Trigonal MgLu2SiO6 from first principles

This crystal was modelled from MgY2SiO6 (R-3; itself made from LaAlO3 by substitution) by replacing Y by Lu.

r2SCAN: meta-GGA DFT (VASP), gave the structure
HSE06: hybrid DFT (VASP), at the r2SCAN geometry
PBEsol: plane-wave DFT (VASP), relaxed for itself

Computing times, on virtual CPUs of a shared Intel Xeon server
Method | k-points | One run
r2SCAN (VASP) | 6×6×6 | not given
PBEsol (VASP) | 6×6×6 | not given
r2SCAN+rVV10 (VASP) | 6×6×6 | not given
TASK (GPAW) | 6×6×6 | 5.3 min on 4 CPUs
HSE06 (VASP) | 3×3×3 | not given
HSE06+BSE (VASP) | 5×5×5 | not given
One run is the wall time to compute the 10-atom cell from scratch, at fixed geometry with those k-points, plus any analysis of its bands, orbitals and charges, which differs between methods. Semilocal runs correct the energies, forces and stresses of HSE06 (VASP) for a coarse k-mesh, and a single run's time leaves them out. The time of a method with +BSE in its name includes its semilocal bands and screening, but not the run whose gap it borrows.

The HSE06 k-mesh is coarse, which can put its gap about 0.05 eV off.

Property | r2SCAN | HSE06 | PBEsol
Band gap (eV) | 5.99 | 6.96 | 5.05
Formation energy (eV/atom) | −3.417 | n/a | −3.218
Volume per atom (Å³) | 10.08 | n/a | 10.10
Mean static permittivity | n/a | n/a | 25.1

In r2SCAN the gap is nearly direct; the valence edge is mainly O p; the conduction edge is mainly Lu s, Lu d and O s. The hybrid MN12-SX in the program VASP has no result, as it failed a test of convergence. Excitons were added by the Bethe-Salpeter equation (HSE06+BSE, in VASP), on r2SCAN bands moved rigidly to the gap of HSE06. The equation's k-mesh and limited bands can put its refractive index 5% off, or 10% near the absorption edge. HSE06's gap is often 1 to 3 eV too narrow in a wide-gap crystal, and about 1 eV in a thin film, which puts the excitons too low by as much, and an index up to 15% too high. In HSE06+BSE, the mean refractive index at 589 nm is 2.03.

At 0 K, PBEsol finds no imaginary vibration at the zone centre.

The crystal is trigonal (R-3). Its primitive cell in JSON:
{"lattice_angstrom": [[2.6421, 1.5254, 4.1699], [-2.6421, 1.5254, 4.1699], [0.0, -3.0508, 4.1699]], "species": ["O", "O", "O", "O", "O", "O", "Mg", "Si", "Lu", "Lu"], "fractional": [[0.8197, 0.2782, 0.6476], [0.2782, 0.6476, 0.8197], [0.6476, 0.8197, 0.2782], [0.1803, 0.7218, 0.3524], [0.3524, 0.1803, 0.7218], [0.7218, 0.3524, 0.1803], [0.0, 0.0, 0.0], [0.5, 0.5, 0.5], [0.2594, 0.2594, 0.2594], [0.7406, 0.7406, 0.7406]]}